Crystal record: ScAuGa (Pnma)

This crystal was built from ScCuGa (C2/m) by relaxing it anew from a structure of space group Pnma, then replacing Cu by Au.

We optimised the atoms and lattice with plane-wave r2SCAN in VASP, keeping the symmetry. We then ran TM (VASP) on the result. For comparison we relaxed it with PBEsol (Quantum ESPRESSO) and the machine-learned potential PET-MAD-S 1.6.

Computing times, on virtual CPUs of a shared Intel Xeon server
Method | k-points | One run
r2SCAN (VASP) | 5×7×4 | not given
PBEsol (Quantum ESPRESSO) | 5×7×4 | 4 min on 8 CPUs
TM (VASP) | 5×7×4 | not given
PET-MAD-S 1.6 | n/a | under 1 s on 1 CPU
One run is the wall time to compute the 12-atom cell from scratch, at fixed geometry with those k-points, plus any analysis of its bands, orbitals and charges, which differs between methods.

TM is Tao and Mo's meta-GGA, which comes from an expansion of the density matrix. The density of states is a broadened average over interpolated bands, and can be 20% or more from the value at the Fermi level itself.

data_ScAuGa
_symmetry_space_group_name_H-M 'Pnma'
_symmetry_Int_Tables_number 62
_cell_length_a 6.674
_cell_length_b 4.353
_cell_length_c 7.571
_cell_angle_alpha 90
_cell_angle_beta 90
_cell_angle_gamma 90
loop_
_atom_site_label
_atom_site_fract_x
_atom_site_fract_y
_atom_site_fract_z
Sc1 0.0017 0.25 0.7828
Au1 0.2826 0.25 0.0841
Ga1 0.2025 0.25 0.4131

At 0 K, PET-MAD-S 1.6 finds no imaginary vibration in a supercell of 48 atoms.

Formation energy (eV/atom): r2SCAN gives −0.819, PBEsol gives −0.786, PET-MAD-S 1.6 gives −0.805
Volume per atom (Å³): r2SCAN gives 18.33, PBEsol gives 17.86, PET-MAD-S 1.6 gives 18.22
Bulk modulus (GPa): PET-MAD-S 1.6 gives 99
Density of states within 0.4 eV of E_F (states/eV per atom): r2SCAN gives 0.45, PBEsol gives 0.55, TM gives 0.53

It has no band gap in r2SCAN.